Relaxed structures: PbMg5SeTe5

In PbMg5SeTe5, every Mg atom was replaced by Mn, Zn or Hg. Each began in the structure of PbMg5SeTe5, and the atoms and the lattice relaxed within its symmetry.

PbMn5SeTe5 (P3m1), held on the lattice of PbMg5SeTe5, spin-polarized, relaxed in PBE (VASP):
{"group": "P3m1", "cell": {"a": 4.571, "c": 23.234}, "sites": [["Mn", "1b", "1/3", "2/3", 0.0005], ["Mn", "1b", "1/3", "2/3", 0.6784], ["Mn", "1c", "2/3", "1/3", 0.1352], ["Mn", "1c", "2/3", "1/3", 0.5182], ["Mn", "1c", "2/3", "1/3", 0.8395], ["Pb", "1b", "1/3", "2/3", 0.328], ["Se", "1b", "1/3", "2/3", 0.112], ["Te", "1b", "1/3", "2/3", 0.4797], ["Te", "1b", "1/3", "2/3", 0.8002], ["Te", "1c", "2/3", "1/3", 0.2573], ["Te", "1c", "2/3", "1/3", 0.6398], ["Te", "1c", "2/3", "1/3", 0.9612]]}
